Crystal record: Nb2S5 (Pmm2)

Nb2S5 was built from Ta2O5 (Pmm2) by replacing Ta by Nb, then replacing O by S.

How was it computed?
PBEsol: plane-wave DFT (VASP), gave the structure
MACE-MPA-0: machine-learned potential, relaxed for itself
SCAN: meta-GGA DFT (VASP), at the PBEsol geometry

Computing times, on virtual CPUs of a shared server
Method | k-points | One run
PBEsol (VASP) | 6×3×4 | 2.8 min on 6 CPUs
SCAN (VASP) | 6×3×4 | 12 min on 4 CPUs
MACE-MPA-0 | n/a | under 1 s on 1 CPU
One run is the wall time to compute the 14-atom cell from scratch, at fixed geometry with those k-points, plus any analysis of its bands, orbitals and charges, which differs between methods.

A machine-learned potential finds that this structure, once disturbed, distorts and gains at least 66 meV per atom. The density of states is a broadened average over interpolated bands, and can be 20% or more from the value at the Fermi level itself. The formation energy's elemental references include the S8 molecule.

Where are the atoms?
data_Nb2S5
_symmetry_space_group_name_H-M 'Pmm2'
_symmetry_Int_Tables_number 25
_cell_length_a 4.651
_cell_length_b 8.864
_cell_length_c 7.503
_cell_angle_alpha 90
_cell_angle_beta 90
_cell_angle_gamma 90
loop_
_atom_site_label
_atom_site_fract_x
_atom_site_fract_y
_atom_site_fract_z
S1 0.5 0.2994 0.0437
S2 0.5 0.5 0.5365
S3 0.5 0 0.4352
S4 0 0.2795 0.3408
S5 0 0.5 0.8423
S6 0 0.1522 0.7182
S7 0 0 0.1098
Nb1 0 0.2536 0.9911
Nb2 0 0.5 0.5224
Nb3 0 0 0.4404

What does the calculation predict?
Formation energy (eV/atom): PBEsol gives −0.624, MACE-MPA-0 gives −0.559
Volume per atom (Å³): PBEsol gives 22.10, MACE-MPA-0 gives 22.94
Density of states within 0.4 eV of E_F (states/eV per atom): PBEsol gives 0.38, SCAN gives 0.33

It has no band gap in PBEsol, and the states at the Fermi level are mainly S p and Nb d.

What is known of its stability?
At 0 K, MACE-MPA-0 finds it unstable, with imaginary vibration at the zone centre (down to 71i cm⁻¹).